Relaxed structures: Cu8In3Sn

In Cu8In3Sn, every Cu atom was replaced by Ag or Au. Each began in the structure of Cu8In3Sn, and the atoms and the lattice relaxed within its symmetry.

Cu8In3Sn (R3m), relaxed in PBEsol (our DFT code):
{"group": "R3m", "cell": {"a": 4.995, "c": 24.27}, "sites": [["Cu", "3a", 0, 0, 0.5001], ["Cu", "3a", 0, 0, 0], ["Cu", "9b", 0.1667, 0.3334, 0.0834], ["Cu", "9b", 0.1668, 0.3336, 0.5834], ["In", "3a", 0, 0, 0.1869], ["In", "3a", 0, 0, 0.3114], ["In", "3a", 0, 0, 0.8141], ["Sn", "3a", 0, 0, 0.6878]]}

Cu8In3Sn (R3m), relaxed in optPBE-vdW (VASP):
{"group": "R3m", "cell": {"a": 5.135, "c": 24.896}, "sites": [["Cu", "3a", 0, 0, 0], ["Cu", "3a", 0, 0, 0.5], ["Cu", "9b", 0.0005, 0.5003, 0.7501], ["Cu", "9b", 0.1667, 0.3334, 0.5831], ["In", "3a", 0, 0, 0.1861], ["In", "3a", 0, 0, 0.6881], ["In", "3a", 0, 0, 0.8131], ["Sn", "3a", 0, 0, 0.3124]]}

Cu8In3Sn (R3m), relaxed in r2SCAN+SOC (our DFT code):
{"group": "R3m", "cell": {"a": 5.014, "c": 24.37}, "sites": [["Cu", "3a", 0, 0, 0], ["Cu", "3a", 0, 0, 0.5], ["Cu", "9b", 0.0002, 0.5001, 0.25], ["Cu", "9b", 0.0002, 0.5001, 0.7499], ["In", "3a", 0, 0, 0.1858], ["In", "3a", 0, 0, 0.6886], ["In", "3a", 0, 0, 0.8132], ["Sn", "3a", 0, 0, 0.3121]]}

Cu8In3Sn (R3m), relaxed in HSE03 (our DFT code):
{"group": "R3m", "cell": {"a": 5.079, "c": 24.645}, "sites": [["Cu", "3a", 0, 0, 0], ["Cu", "3a", 0, 0, 0.5], ["Cu", "9b", 0.0002, 0.5001, 0.25], ["Cu", "9b", 0.0002, 0.5001, 0.7498], ["In", "3a", 0, 0, 0.1859], ["In", "3a", 0, 0, 0.6885], ["In", "3a", 0, 0, 0.8132], ["Sn", "3a", 0, 0, 0.3122]]}

Cu8In3Sn (R3m), relaxed in HSE06 (our DFT code):
{"group": "R3m", "cell": {"a": 5.071, "c": 24.61}, "sites": [["Cu", "3a", 0, 0, 0.5], ["Cu", "3a", 0, 0, 0], ["Cu", "9b", 0.1668, 0.3335, 0.5835], ["Cu", "9b", 0.1668, 0.3335, 0.0833], ["In", "3a", 0, 0, 0.1868], ["In", "3a", 0, 0, 0.3115], ["In", "3a", 0, 0, 0.8141], ["Sn", "3a", 0, 0, 0.6878]]}

Cu8In3Sn (R3m), relaxed in LDA (SIESTA):
{"group": "R3m", "cell": {"a": 4.931, "c": 23.984}, "sites": [["Cu", "3a", 0, 0, 0.5], ["Cu", "3a", 0, 0, 0], ["Cu", "9b", 0.1667, 0.3334, 0.0834], ["Cu", "9b", 0.1668, 0.3335, 0.5834], ["In", "3a", 0, 0, 0.1869], ["In", "3a", 0, 0, 0.3114], ["In", "3a", 0, 0, 0.8141], ["Sn", "3a", 0, 0, 0.6879]]}

Ag8In3Sn (R3m), unstable to distortion according to a learned potential, relaxed in PBEsol (our DFT code):
{"group": "R3m", "cell": {"a": 5.494, "c": 26.801}, "sites": [["Ag", "3a", 0, 0, 0], ["Ag", "3a", 0, 0, 0.5], ["Ag", "9b", 0.0006, 0.5003, 0.7503], ["Ag", "9b", 0.1669, 0.3338, 0.583], ["In", "3a", 0, 0, 0.1883], ["In", "3a", 0, 0, 0.6857], ["In", "3a", 0, 0, 0.8114], ["Sn", "3a", 0, 0, 0.314]]}

Ag8In3Sn (R3m), unstable to distortion according to a learned potential, relaxed in optPBE-vdW (VASP):
{"group": "R3m", "cell": {"a": 5.652, "c": 27.625}, "sites": [["Ag", "3a", 0, 0, 0.5], ["Ag", "3a", 0, 0, 0], ["Ag", "9b", 0.0006, 0.5003, 0.7503], ["Ag", "9b", 0.167, 0.334, 0.5831], ["In", "3a", 0, 0, 0.1898], ["In", "3a", 0, 0, 0.3157], ["In", "3a", 0, 0, 0.8102], ["Sn", "3a", 0, 0, 0.6849]]}

Ag8In3Sn (R3m), unstable to distortion according to a learned potential, relaxed in HSE03 (our DFT code):
{"group": "R3m", "cell": {"a": 5.596, "c": 27.301}, "sites": [["Ag", "3a", 0, 0, 0], ["Ag", "3a", 0, 0, 0.5], ["Ag", "9b", 0.0005, 0.5003, 0.7501], ["Ag", "9b", 0.1669, 0.3337, 0.5831], ["In", "3a", 0, 0, 0.189], ["In", "3a", 0, 0, 0.685], ["In", "3a", 0, 0, 0.8111], ["Sn", "3a", 0, 0, 0.3143]]}

Ag8In3Sn (R3m), unstable to distortion according to a learned potential, relaxed in HSE06 (our DFT code):
{"group": "R3m", "cell": {"a": 5.589, "c": 27.262}, "sites": [["Ag", "3a", 0, 0, 0.5], ["Ag", "3a", 0, 0, 0], ["Ag", "9b", 0.0004, 0.5002, 0.7502], ["Ag", "9b", 0.1669, 0.3338, 0.5832], ["In", "3a", 0, 0, 0.1889], ["In", "3a", 0, 0, 0.3149], ["In", "3a", 0, 0, 0.8111], ["Sn", "3a", 0, 0, 0.6858]]}

Au8In3Sn (R3m), unstable to distortion according to a learned potential, relaxed in PBEsol (our DFT code):
{"group": "R3m", "cell": {"a": 5.535, "c": 26.966}, "sites": [["Au", "3a", 0, 0, 0.5], ["Au", "3a", 0, 0, 0.9999], ["Au", "9b", 0.0019, 0.5009, 0.7512], ["Au", "9b", 0.1676, 0.3353, 0.5821], ["In", "3a", 0, 0, 0.1924], ["In", "3a", 0, 0, 0.3186], ["In", "3a", 0, 0, 0.8074], ["Sn", "3a", 0, 0, 0.6824]]}

Au8In3Sn (R3m), unstable to distortion according to a learned potential, relaxed in optPBE-vdW (VASP):
{"group": "R3m", "cell": {"a": 5.691, "c": 27.687}, "sites": [["Au", "3a", 0, 0, 0.0001], ["Au", "3a", 0, 0, 0.5], ["Au", "9b", 0.0029, 0.5014, 0.7515], ["Au", "9b", 0.1681, 0.3362, 0.5818], ["In", "3a", 0, 0, 0.1956], ["In", "3a", 0, 0, 0.6782], ["In", "3a", 0, 0, 0.8048], ["Sn", "3a", 0, 0, 0.3208]]}

Au8In3Sn (R3m), unstable to distortion according to a learned potential, relaxed in r2SCAN+SOC (our DFT code):
{"group": "R3m", "cell": {"a": 5.576, "c": 27.39}, "sites": [["Au", "3a", 0, 0, 0], ["Au", "3a", 0, 0, 0.5001], ["Au", "9b", 0.0043, 0.5022, 0.7528], ["Au", "9b", 0.1689, 0.3378, 0.5807], ["In", "3a", 0, 0, 0.2007], ["In", "3a", 0, 0, 0.3264], ["In", "3a", 0, 0, 0.7988], ["Sn", "3a", 0, 0, 0.674]]}

Au8In3Sn (R3m), unstable to distortion according to a learned potential, relaxed in HSE03 (our DFT code):
{"group": "R3m", "cell": {"a": 5.603, "c": 27.234}, "sites": [["Au", "3a", 0, 0, 0.5], ["Au", "3a", 0, 0, 0.9998], ["Au", "9b", 0.0023, 0.5011, 0.7513], ["Au", "9b", 0.1678, 0.3357, 0.582], ["In", "3a", 0, 0, 0.1936], ["In", "3a", 0, 0, 0.3203], ["In", "3a", 0, 0, 0.806], ["Sn", "3a", 0, 0, 0.681]]}

Au8In3Sn (R3m), unstable to distortion according to a learned potential, relaxed in HSE06 (our DFT code):
{"group": "R3m", "cell": {"a": 5.597, "c": 27.196}, "sites": [["Au", "3a", 0, 0, 0.0002], ["Au", "3a", 0, 0, 0.5], ["Au", "9b", 0.0023, 0.5012, 0.7513], ["Au", "9b", 0.1678, 0.3356, 0.582], ["In", "3a", 0, 0, 0.1939], ["In", "3a", 0, 0, 0.6798], ["In", "3a", 0, 0, 0.8065], ["Sn", "3a", 0, 0, 0.3188]]}

Au8In3Sn (R3m), unstable to distortion according to a learned potential, relaxed in LDA (SIESTA):
{"group": "R3m", "cell": {"a": 5.487, "c": 26.811}, "sites": [["Au", "3a", 0, 0, 0.5], ["Au", "3a", 0, 0, 0.9999], ["Au", "9b", 0.0008, 0.5004, 0.7506], ["Au", "9b", 0.1671, 0.3342, 0.5827], ["In", "3a", 0, 0, 0.1891], ["In", "3a", 0, 0, 0.3148], ["In", "3a", 0, 0, 0.8111], ["Sn", "3a", 0, 0, 0.686]]}

Ag8In3Sn (R3m), held on the lattice of Cu8In3Sn, relaxed in r2SCAN (our DFT code):
{"group": "R3m", "cell": {"a": 5.015, "c": 24.377}, "sites": [["Ag", "3a", 0, 0, 0.5], ["Ag", "3a", 0, 0, 0], ["Ag", "9b", 0.0003, 0.5002, 0.7501], ["Ag", "9b", 0.1668, 0.3335, 0.5831], ["In", "3a", 0, 0, 0.1868], ["In", "3a", 0, 0, 0.6879], ["In", "3a", 0, 0, 0.8125], ["Sn", "3a", 0, 0, 0.3125]]}

Ag8In3Sn (R3m), held on the lattice of Cu8In3Sn, relaxed in PBEsol (our DFT code):
{"group": "R3m", "cell": {"a": 4.995, "c": 24.27}, "sites": [["Ag", "3a", 0, 0, 0], ["Ag", "3a", 0, 0, 0.5], ["Ag", "9b", 0.0002, 0.5001, 0.7503], ["Ag", "9b", 0.1668, 0.3337, 0.5832], ["In", "3a", 0, 0, 0.1875], ["In", "3a", 0, 0, 0.3121], ["In", "3a", 0, 0, 0.8131], ["Sn", "3a", 0, 0, 0.6875]]}

Ag8In3Sn (R3m), held on the lattice of Cu8In3Sn, relaxed in optPBE-vdW (VASP):
{"group": "R3m", "cell": {"a": 5.135, "c": 24.897}, "sites": [["Ag", "3a", 0, 0, 0], ["Ag", "3a", 0, 0, 0.5], ["Ag", "9b", 0.0002, 0.5001, 0.7503], ["Ag", "9b", 0.1669, 0.3337, 0.5831], ["In", "3a", 0, 0, 0.1876], ["In", "3a", 0, 0, 0.3124], ["In", "3a", 0, 0, 0.8129], ["Sn", "3a", 0, 0, 0.6873]]}

Ag8In3Sn (R3m), held on the lattice of Cu8In3Sn, relaxed in HSE03 (our DFT code):
{"group": "R3m", "cell": {"a": 5.078, "c": 24.648}, "sites": [["Ag", "3a", 0, 0, 0.5], ["Ag", "3a", 0, 0, 0], ["Ag", "9b", 0.0003, 0.5001, 0.7501], ["Ag", "9b", 0.1667, 0.3335, 0.5831], ["In", "3a", 0, 0, 0.1869], ["In", "3a", 0, 0, 0.6879], ["In", "3a", 0, 0, 0.8125], ["Sn", "3a", 0, 0, 0.3125]]}

Ag8In3Sn (R3m), held on the lattice of Cu8In3Sn, relaxed in HSE06 (our DFT code):
{"group": "R3m", "cell": {"a": 5.071, "c": 24.612}, "sites": [["Ag", "3a", 0, 0, 0.5], ["Ag", "3a", 0, 0, 0.9999], ["Ag", "9b", 0.0003, 0.5001, 0.7501], ["Ag", "9b", 0.1667, 0.3335, 0.5831], ["In", "3a", 0, 0, 0.1868], ["In", "3a", 0, 0, 0.6879], ["In", "3a", 0, 0, 0.8125], ["Sn", "3a", 0, 0, 0.3125]]}
